Crystal record: V2In3MnO9 (Ama2)

The starting structure is that of InMnO3 (Cmc21), with the Mn on one of its sites replaced by V.

VASP relaxed the atoms and the lattice in PBE+U, with PBE PAW potentials (O, V_pv, Mn_pv, In_d), a 520 eV cutoff, Gaussian smearing of 0.05 eV, U = 3.25 eV on V d, U = 3.9 eV on Mn d and 5×5×2 k-points along the computed cell's own vectors. r2SCAN was run once at that geometry, with no U, from the same starting spins. The spins are collinear and spin–orbit coupling is left out, so no moment has an orbital part. An atom's moment is the part within a sphere round it, so the atoms' moments needn't add up to the cell's. In a test, such moments on V to Ni lay typically 0.2 to 0.4 μB from measured ordered moments. In a test, a search of spin orders like the one below ended with antiparallel spins for three in four known antiferromagnets, and with parallel ones for seven in eight ferromagnets.

Computing times, on virtual CPUs of a shared Intel Xeon server
Method | k-points | Work | Runs | Total CPU time
PBE+U (VASP) | 5×5×2 | 1 cell of 30 atoms, relaxed | 13 | 23 h
r2SCAN (VASP) | 5×5×2 | 1 cell of 30 atoms, fixed geometry | 1 | 4.4 h
A total includes any relaxation, mostly from another method's geometry, and further runs for band edges, spin states, other properties or references, whose cells and meshes can differ.

A machine-learned potential finds that the relaxed structure, once disturbed, distorts and gains about 8 meV per atom or more. The PBE+U formation energy is against the pure elements, each relaxed by the same method but with no U on V or Mn. It includes the fitted corrections of Wang et al. (2021) that the Materials Project uses: −0.687 eV for each O, −1.700 eV for each V and −1.668 eV for each Mn. In a test on known compounds, such values lay typically 0.05 eV per atom from measured enthalpies, and over 0.18 in one case of ten. It doesn't show whether the crystal is stable against other compounds.

Property | Method and value
Net spin moment of the 30-atom cell | PBE+U gives 0.00 μB, r2SCAN gives 0.00 μB
Formation energy | PBE+U gives −2.146 eV/atom
Volume | PBE+U gives 12.60 Å³ per atom

In PBE+U the state given has antiparallel spins that cancel, and a gap at the computed k-points. Its spins started with sizes of 3 μB on V and 5 μB on Mn. The crystal was first relaxed from a start with parallel spins, and two other patterns of signs were then tried at that geometry. The lower lay 4 meV per atom of Mn or V below the first state, so it was relaxed in its turn and is the one given. The first had parallel spins, with a net moment of 16.00 μB for this cell. So small a difference leaves the true order open. The relaxation kept the symmetry of the atoms and their starting spins. Any distortions of under 0.02 Å were then averaged out. The crystal started in the space group Cmc21 and ended in Ama2. That change may belong to this one state at 0 K, and need not be seen in a sample.

The crystal is orthorhombic (Ama2). Its 30-atom cell in POSCAR format:
V2In3MnO9
1.0
5.1105 -2.9632 0
5.1105 2.9632 0
0 0 12.481
O V Mn In
18 4 2 6
Direct
0.4655 0.5239 0.5072
0.5239 0.4655 0.0072
0.846 0.7974 0.5072
0.1908 0.1768 0.5072
0.1768 0.1908 0.0072
0.7974 0.846 0.0072
0.8302 0.1663 0.3404
0.1696 0.496 0.345
0.5016 0.8354 0.341
0.1663 0.8302 0.8404
0.8354 0.5016 0.841
0.496 0.1696 0.845
0.1663 0.8302 0.1741
0.8354 0.5016 0.1735
0.496 0.1696 0.1694
0.8302 0.1663 0.6741
0.1696 0.496 0.6694
0.5016 0.8354 0.6735
0.1589 0.5064 0.5072
0.4968 0.8348 0.5072
0.8348 0.4968 0.0072
0.5064 0.1589 0.0072
0.1739 0.8309 0.0072
0.8309 0.1739 0.5072
0.5009 0.5009 0.2572
0.5009 0.5009 0.7572
0.8336 0.8336 0.2572
0.1654 0.1654 0.2572
0.1654 0.1654 0.7572
0.8336 0.8336 0.7572

Spin moments in μB, in the same order of atoms:
PBE+U: 0.01 −0.01 −0.02 0.01 −0.01 0.02 −0.01 −0.01 0.00 0.01 0.00 0.01 0.01 0.00 0.01 −0.01 −0.01 0.00 0.89 −1.91 1.91 −0.89 4.54 −4.54 0.00 0.00 0.00 0.00 0.00 0.00
r2SCAN: 0.01 −0.01 −0.02 0.00 0.00 0.02 −0.02 −0.01 −0.01 0.02 0.01 0.01 0.02 0.01 0.01 −0.02 −0.01 −0.01 0.79 −1.85 1.84 −0.78 4.41 −4.41 0.00 0.00 0.00 0.00 0.00 0.00